Tetragonal LuInAl2As4 from first principles

This crystal was derived from ScInAl2N4 (P4/mmm; itself made from ScN by substitution) by replacing N by As, then replacing Sc by Lu.

Method
The geometry is from r2SCAN (VASP, 500 eV cutoff) under symmetry constraints. Values from PBEsol (VASP) and the machine-learned potential PET-OMAD-S follow a separate relaxation.

Computing times, on virtual CPUs of a shared server
Method | k-points | One run
r2SCAN (VASP) | 9×9×3 | not given
r2SCAN (GPAW) | 9×9×3 | 85 s on 8 CPUs
PBEsol (VASP) | 9×9×3 | not given
LAK (VASP) | 9×9×3 | not given
PET-OMAD-S | n/a | under 1 s on 1 CPU
One run is the wall time to compute the 8-atom cell from scratch, at fixed geometry with those k-points, plus any analysis of its bands, orbitals and charges, which differs between methods.

A machine-learned potential finds that this structure, once disturbed, distorts and gains at least 39 meV per atom. The density of states is a broadened average over interpolated bands, and can be 20% or more from the value at the Fermi level itself.

Structure
Tetragonal, P4/mmm (No. 123), with a = 3.891 Å, c = 11.070 Å
As 2g (0, 0, 0.2463), 1d (1/2, 1/2, 1/2), 1c (1/2, 1/2, 0)
Al 2h (1/2, 1/2, 0.2492)
Lu 1b (0, 0, 1/2)
In 1a (0, 0, 0)

Properties
Property | r2SCAN | PBEsol | PET-OMAD-S
Formation energy (eV/atom) | −0.494 | −0.397 | −0.358
Volume per atom (Å³) | 20.95 | 20.58 | 20.60
Bulk modulus (GPa) | n/a | n/a | 76
Density of states at E_F (states/eV per atom) | 0.29 | 0.32 | n/a

It has no band gap in r2SCAN, and the states at the Fermi level are mainly As p.

Stability
At 0 K, PET-OMAD-S finds it unstable, with imaginary vibration at the zone centre (down to 34i cm⁻¹).